Relaxed structures: Ge4Bi3InTe10

One point defect at a time was put into Ge4Bi3InTe10: Ge vacancy (site 3 of 4); Ge-on-Te antisite (site 10 of 10). The perfect cell has 36 atoms. Its lattice was held, and the atoms relaxed.

Ge4Bi3InTe10 (Pm), relaxed in LDA (CP2K):
{"group": "Pm", "cell": {"a": 7.314, "b": 4.207, "c": 17.166, "beta": 90.02}, "sites": [["Bi", "1a", 0.1674, 0, 0.119], ["Bi", "1a", 0.8342, 0, 0.878], ["Bi", "1b", 0.666, 0.5, 0.113], ["Ge", "1a", 0.4997, 0, 0.3433], ["Ge", "1a", 0.5008, 0, 0.6576], ["Ge", "1b", 0.0001, 0.5, 0.3413], ["Ge", "1b", 0.0019, 0.5, 0.6632], ["In", "1b", 0.3328, 0.5, 0.881], ["Te", "1a", 0.1659, 0, 0.4239], ["Te", "1a", 0.1731, 0, 0.7817], ["Te", "1a", 0.4897, 0, 0.9939], ["Te", "1a", 0.8307, 0, 0.2221], ["Te", "1a", 0.8353, 0, 0.5799], ["Te", "1b", 0.006, 0.5, 0.9985], ["Te", "1b", 0.3324, 0.5, 0.5777], ["Te", "1b", 0.3361, 0.5, 0.2244], ["Te", "1b", 0.6596, 0.5, 0.7773], ["Te", "1b", 0.6682, 0.5, 0.4242]]}

A neutral Ge vacancy (site 3 of 4) in Ge4Bi3InTe10 (Pm), 36-atom cell, relaxed in r2SCAN+rVV10 (our DFT code):
35
Lattice="0 -8.4654 0 -7.3678 4.2327 0.0057 0.0134 -4.2327 -17.7872" pbc="T T T"
Bi -6.131 -2.116 -15.772
Bi -2.456 -8.467 -15.724
Bi -6.132 -6.349 -15.744
Bi -2.456 -4.231 -15.724
Te -1.227 -10.582 -13.923
Te -4.908 -8.469 -13.901
Te -1.225 -6.349 -13.926
Te -4.908 -4.229 -13.901
Ge -3.689 -6.349 -11.688
Ge -7.35 -4.211 -11.674
Ge -3.71 -2.116 -11.683
Ge -7.35 -0.021 -11.674
Te -2.447 -8.468 -10.301
Te -6.143 -6.349 -10.296
Te -2.447 -4.23 -10.301
Te -6.133 -2.116 -10.246
Te -1.235 -6.349 -7.355
Te -4.852 -4.288 -7.394
Te -4.852 0.055 -7.394
Te -1.185 -2.116 -7.35
Ge -7.238 -4.112 -6.173
Ge -3.791 -2.116 -6.195
Ge -7.238 -0.121 -6.173
Te -2.531 -4.251 -3.84
Te -2.531 0.018 -3.84
Te -6.087 -2.116 -3.748
Te -6.069 2.116 -3.708
Bi -1.241 -6.349 -2.151
Bi -1.24 -2.116 -2.164
In -4.902 -4.235 -2.077
In -4.902 0.002 -2.077
Te -3.784 -2.116 -0.121
Te -3.771 2.116 -0.104
Te -7.341 -4.237 -0.015
Te -7.341 0.004 -0.015

A neutral Ge vacancy (site 3 of 4) in Ge4Bi3InTe10 (Pm), 36-atom cell, relaxed in rVV10 (our DFT code):
35
Lattice="0 -8.6743 0 -7.5397 4.3371 0.0021 0.0048 -4.3371 -17.9426" pbc="T T T"
Bi -2.518 -8.676 -15.896
Bi -6.29 -6.506 -15.873
Bi -2.518 -4.335 -15.896
Bi -6.29 -2.169 -15.881
Te -1.274 -10.843 -14.042
Te -5.031 -8.677 -14.018
Te -1.276 -6.506 -14.042
Te -5.031 -4.335 -14.018
Ge -3.784 -6.506 -11.729
Ge -7.527 -4.314 -11.71
Ge -3.804 -2.169 -11.709
Ge -7.527 -0.024 -11.71
Te -2.515 -8.675 -10.314
Te -6.294 -6.506 -10.311
Te -2.515 -4.336 -10.314
Te -6.286 -2.169 -10.237
Te -1.271 -6.506 -7.491
Te -4.96 -4.406 -7.508
Te -1.225 -2.169 -7.502
Te -4.96 0.069 -7.508
Ge -3.855 -2.169 -6.287
Ge -7.435 -4.241 -6.248
Ge -7.435 -0.096 -6.248
Te -2.562 -4.36 -3.924
Te -2.562 0.023 -3.924
Te -6.249 -2.169 -3.818
Te -6.22 2.169 -3.816
Bi -1.272 -6.506 -2.172
In -5.007 -4.343 -2.151
Bi -1.26 -2.169 -2.215
In -5.007 0.006 -2.151
Te -3.853 -2.169 -0.096
Te -3.856 2.169 -0.085
Te -7.518 -4.343 -0.015
Te -7.518 0.005 -0.015

A neutral Ge vacancy (site 3 of 4) in Ge4Bi3InTe10 (Pm), 36-atom cell, relaxed in LDA (CP2K):
35
Lattice="0 -8.4134 0 -7.3143 4.2067 0.0013 0.0031 -4.2067 -17.1656" pbc="T T T"
Bi -2.44 -8.417 -15.18
Bi -2.44 -4.203 -15.18
Bi -6.098 -2.103 -15.161
Bi -6.101 -6.31 -15.144
Te -1.233 -10.517 -13.32
Te -4.874 -8.418 -13.303
Te -1.231 -6.31 -13.331
Te -4.874 -4.202 -13.303
Ge -3.667 -6.31 -11.267
Ge -7.293 -4.173 -11.229
Ge -3.698 -2.103 -11.227
Ge -7.293 -0.034 -11.229
Te -2.436 -8.415 -9.862
Te -6.103 -6.31 -9.858
Te -2.436 -4.205 -9.862
Te -6.094 -2.103 -9.731
Te -1.236 -6.31 -7.194
Te -4.829 -4.27 -7.211
Te -1.196 -2.103 -7.199
Te -4.829 0.063 -7.211
Ge -3.745 -2.103 -5.99
Ge -7.229 -4.118 -5.931
Ge -7.229 -0.088 -5.931
Te -2.503 -4.224 -3.849
Te -2.503 0.017 -3.849
Te -6.042 -2.103 -3.746
Te -6.027 2.103 -3.733
Bi -1.229 -2.103 -2.158
Bi -1.232 -6.31 -2.123
In -4.861 -4.215 -2.067
In -4.861 0.009 -2.067
Te -3.743 -2.103 -0.115
Te -3.738 2.103 -0.11
Te -7.282 -4.211 -0.028
Te -7.282 0.004 -0.028

A neutral Ge-on-Te antisite (site 10 of 10) in Ge4Bi3InTe10 (Pm), 36-atom cell, relaxed in r2SCAN+rVV10 (our DFT code):
36
Lattice="0 -8.4654 0 -7.3678 4.2327 0.0057 0.0134 -4.2327 -17.7872" pbc="T T T"
Te -0.046 -8.442 -17.775
Te -0.046 -4.256 -17.775
Bi -6.139 -6.349 -15.889
Bi -2.503 -8.465 -15.809
Bi -2.503 -4.234 -15.809
Bi -6.161 -2.116 -15.675
Te -1.3 -10.582 -14.02
Te -4.966 -8.436 -13.919
Te -1.303 -6.349 -13.946
Te -4.966 -4.262 -13.919
Ge -0.036 -8.457 -11.757
Ge -0.036 -4.241 -11.757
Ge -3.735 -2.116 -11.768
Ge -3.735 -6.349 -11.735
Te -2.494 -8.464 -10.361
Te -6.192 -6.349 -10.354
Te -2.494 -4.234 -10.361
Te -6.191 -2.116 -10.345
Te -4.815 -4.246 -7.355
Te -4.815 0.013 -7.355
Te -1.105 -2.116 -7.302
Te -1.064 -6.349 -7.132
Ge -3.577 -2.116 -5.977
Ge -3.636 -6.349 -5.907
Ge -7.15 -4.346 -5.821
Ge -7.15 0.113 -5.821
Te -2.442 -4.22 -3.844
Te -6.098 -2.116 -3.784
Te -2.442 -0.013 -3.844
Ge -6.065 2.116 -3.779
Bi -1.039 -2.116 -2.26
In -4.929 -4.353 -2.222
In -4.929 0.12 -2.222
Bi -1.195 -6.349 -2.088
Te -3.919 -2.116 -0.291
Te -3.801 2.116 -0.095

A neutral Ge-on-Te antisite (site 10 of 10) in Ge4Bi3InTe10 (Pm), 36-atom cell, relaxed in rVV10 (our DFT code):
36
Lattice="0 -8.6743 0 -7.5397 4.3371 0.0021 0.0048 -4.3371 -17.9426" pbc="T T T"
Te -0.051 -8.656 -17.9
Te -0.051 -4.356 -17.9
Bi -6.275 -6.506 -15.967
Bi -2.548 -8.684 -15.935
Bi -2.548 -4.328 -15.935
Bi -6.307 -2.169 -15.799
Te -1.336 -10.843 -14.101
Te -5.085 -8.65 -14.013
Te -1.333 -6.506 -14.03
Te -5.085 -4.362 -14.013
Ge -0.021 -8.663 -11.779
Ge -3.799 -6.506 -11.755
Ge -0.021 -4.349 -11.779
Ge -3.803 -2.169 -11.772
Te -2.542 -8.674 -10.352
Te -6.326 -6.506 -10.355
Te -2.542 -4.338 -10.352
Te -6.324 -2.169 -10.338
Te -4.965 -4.345 -7.524
Te -1.188 -2.169 -7.508
Te -4.965 0.007 -7.524
Te -1.173 -6.506 -7.418
Ge -3.772 -6.506 -6.067
Ge -3.702 -2.169 -6.139
Ge -7.436 -4.375 -6.038
Ge -7.436 0.038 -6.038
Te -2.456 -4.314 -3.895
Te -6.235 -2.169 -3.861
Te -2.456 -0.023 -3.895
Ge -6.158 2.169 -3.798
In -5.026 -4.442 -2.247
Bi -1.051 -2.169 -2.25
In -5.026 0.105 -2.247
Bi -1.201 -6.506 -2.135
Te -4.001 -2.169 -0.266
Te -3.847 2.169 -0.009

A neutral Ge-on-Te antisite (site 10 of 10) in Ge4Bi3InTe10 (Pm), 36-atom cell, relaxed in LDA (CP2K):
36
Lattice="0 -8.4134 0 -7.3143 4.2067 0.0013 0.0031 -4.2067 -17.1656" pbc="T T T"
Bi -6.072 -6.31 -15.267
Bi -2.468 -8.408 -15.233
Bi -2.468 -4.212 -15.233
Bi -6.105 -2.103 -15.083
Te -1.266 -10.517 -13.408
Te -4.901 -8.39 -13.318
Te -1.276 -6.31 -13.337
Te -4.901 -4.231 -13.318
Ge -0.009 -8.407 -11.301
Ge -3.676 -6.31 -11.265
Ge -0.009 -4.213 -11.301
Ge -3.67 -2.103 -11.305
Te -2.445 -8.412 -9.884
Te -6.123 -6.31 -9.882
Te -2.445 -4.209 -9.884
Te -6.117 -2.103 -9.88
Te -4.84 -4.215 -7.208
Te -1.153 -2.103 -7.169
Te -4.84 0.009 -7.208
Te -1.139 -6.31 -7.053
Ge -3.675 -6.31 -5.771
Ge -3.61 -2.103 -5.838
Ge -7.196 -4.286 -5.683
Ge -7.196 0.08 -5.683
Te -2.45 -4.2 -3.801
Te -2.45 -0.007 -3.801
Ge -6.041 2.103 -3.798
Te -6.046 -2.103 -3.745
In -4.934 -4.349 -2.175
Bi -1.04 -2.103 -2.228
In -4.934 0.142 -2.175
Bi -1.193 -6.31 -2.056
Te -3.838 -2.103 -0.269
Te -3.746 2.103 -0.071
Te -0.011 -4.183 0.002
Te -0.011 -0.023 0.002
